Relaxed structures: Ga2NAs

One point defect at a time was put into Ga2NAs: N vacancy; Ga vacancy (3-fold site); Ga vacancy (4-fold site). The perfect cell has 36 atoms. Its lattice was held, and the atoms relaxed.

Ga2NAs (P3m1), relaxed in r2SCAN (VASP):
{"group": "P3m1", "cell": {"a": 3.588, "c": 6.006}, "sites": [["As", "1a", 0, 0, 0.1316], ["Ga", "1a", 0, 0, 0.54], ["Ga", "1c", "2/3", "1/3", 0.952], ["N", "1c", "2/3", "1/3", 0.6265]]}

A neutral Ga vacancy (3-fold site) in Ga2NAs (P3m1), 36-atom cell, relaxed in r2SCAN (VASP):
{"group": "R3m", "cell": {"a": 10.763, "c": 18.019}, "sites": [["As", "3a", 0, 0, 0.2716], ["As", "3a", 0, 0, 0.6224], ["As", "3a", 0, 0, 0.962], ["As", "18c", 0.0015, 0.3341, 0.2885], ["Ga", "3a", 0, 0, 0.4854], ["Ga", "3a", 0, 0, 0.8227], ["Ga", "9b", 0.1041, 0.2083, 0.349], ["Ga", "9b", 0.1055, 0.5527, 0.6878], ["Ga", "9b", 0.111, 0.222, 0.6868], ["Ga", "18c", 0.0122, 0.3444, 0.1527], ["N", "9b", 0.0583, 0.5291, 0.7877], ["N", "9b", 0.1098, 0.2195, 0.4571], ["N", "9b", 0.11, 0.2201, 0.7937]]}

A neutral Ga vacancy (3-fold site) in Ga2NAs (P3m1), 36-atom cell, relaxed in PBEsol (VASP):
{"group": "R3m", "cell": {"a": 10.711, "c": 18.075}, "sites": [["As", "3a", 0, 0, 0.2699], ["As", "3a", 0, 0, 0.6223], ["As", "3a", 0, 0, 0.9612], ["As", "18c", 0.0018, 0.3339, 0.2881], ["Ga", "3a", 0, 0, 0.4852], ["Ga", "3a", 0, 0, 0.8225], ["Ga", "9b", 0.1033, 0.2066, 0.3497], ["Ga", "9b", 0.1055, 0.5527, 0.6883], ["Ga", "9b", 0.1109, 0.5554, 0.3542], ["Ga", "18c", 0.0114, 0.3435, 0.1523], ["N", "9b", 0.0601, 0.5301, 0.7879], ["N", "9b", 0.1099, 0.2197, 0.4572], ["N", "9b", 0.1105, 0.221, 0.794]]}

A neutral Ga vacancy (4-fold site) in Ga2NAs (P3m1), 36-atom cell, relaxed in r2SCAN (VASP):
{"group": "R3m", "cell": {"a": 10.763, "c": 18.019}, "sites": [["As", "9b", 0.1768, 0.0884, 0.4024], ["As", "9b", 0.2211, 0.4422, 0.4002], ["As", "9b", 0.2213, 0.4426, 0.7334], ["Ga", "3a", 0, 0, 0.1255], ["Ga", "3a", 0, 0, 0.7948], ["Ga", "9b", 0.2095, 0.1048, 0.5965], ["Ga", "9b", 0.2211, 0.4422, 0.5966], ["Ga", "9b", 0.2216, 0.1108, 0.2662], ["Ga", "18c", 0.0098, 0.3406, 0.1267], ["N", "3a", 0, 0, 0.2329], ["N", "3a", 0, 0, 0.5758], ["N", "3a", 0, 0, 0.9025], ["N", "18c", 0.0008, 0.3316, 0.5684]]}
